ScBiSb2S3Te3 (Pm)

ScBiSb2S3Te3 was modelled from Bi2Sb2S3Te3 (Pm; itself made from Bi2Te3 by substitution) by replacing 50% of the Bi by Sc in an ordered pattern.

How was it computed?
VASP relaxed the cell in HSE06+D3, with PBE PAW potentials (S, Sc_sv, Sb_GW, Te_GW, Bi_d), a 450 eV cutoff, Gaussian smearing of 0.02 eV, 25% exact exchange screened at 0.2 1/Å, and energies, forces and stresses corrected to twice the k-points along each axis by r2SCAN's change. A copy was also relaxed with r2SCAN+D3(BJ) (VASP).

Computing times, on virtual CPUs of a shared Intel Xeon server
Method | k-points | One run
HSE06+D3 (VASP) | 3×4×2 | not given
r2SCAN+D3(BJ) (VASP) | 4×6×3 | not given
r2SCAN (VASP) | 4×6×3 | not given
TASK (GPAW) | 4×6×3 | 7.1 min on 6 CPUs
sX-LDA (VASP) | 2×3×2 | not given
One run is the wall time to compute the 10-atom cell from scratch, at fixed geometry with those k-points, plus any analysis of its bands, orbitals and charges, which differs between methods. Semilocal runs correct the energies, forces and stresses of HSE06+D3 (VASP) for a coarse k-mesh, and a single run's time leaves them out.

Spin-orbit coupling is left out of the properties listed below, though the crystal holds Bi, Sb and Te. The formation energy's elemental references include the S8 molecule. HSE06+D3 (VASP): In tests on layered crystals, this functional mostly had a layer's own lattice within 1%, but put the layers 2 to 3% too far apart. The HSE06+D3 k-mesh is coarse, which can put its gap about 0.05 eV off.

Where are the atoms?
The crystal is monoclinic (Pm). Its primitive cell in fractional coordinates:
a, b, c = 7.058, 4.011, 10.517 Å; α, β, γ = 90°, 104.72°, 90°
S 0.0104 0 0.9739
S 0.2073 0 0.7015
S 0.2939 0.5 0.3309
Sb 0.574 0 0.7945
Sb 0.3938 0 0.1938
Te 0.8032 0 0.3544
Te 0.4903 0.5 0.0038
Te 0.7038 0.5 0.6375
Sc 0.0988 0.5 0.8288
Bi 0.9244 0.5 0.1808

What is known of its stability?
At 0 K, the machine-learned potential PET-OMAD-S+D3(BJ) finds no imaginary vibration in a supercell of 80 atoms. Its HSE06+D3 energy of mixing from Bi2Sb2S3Te3 and Sc2Sb2S3Te3 in the Pm structure is −11 meV/atom.

What does the calculation predict?
Property | Method and value
Band gap (eV) | HSE06+D3 gives 0.81, r2SCAN+D3(BJ) gives 0.60
Formation energy (eV/atom) | r2SCAN+D3(BJ) gives −0.631
Volume per atom (Å³) | HSE06+D3 gives 28.80, r2SCAN+D3(BJ) gives 28.73

In HSE06+D3 the gap is indirect. The machine-learned potential PET-OMAD-S+D3(BJ) disagrees on the volume per atom, giving 25.95 Å³.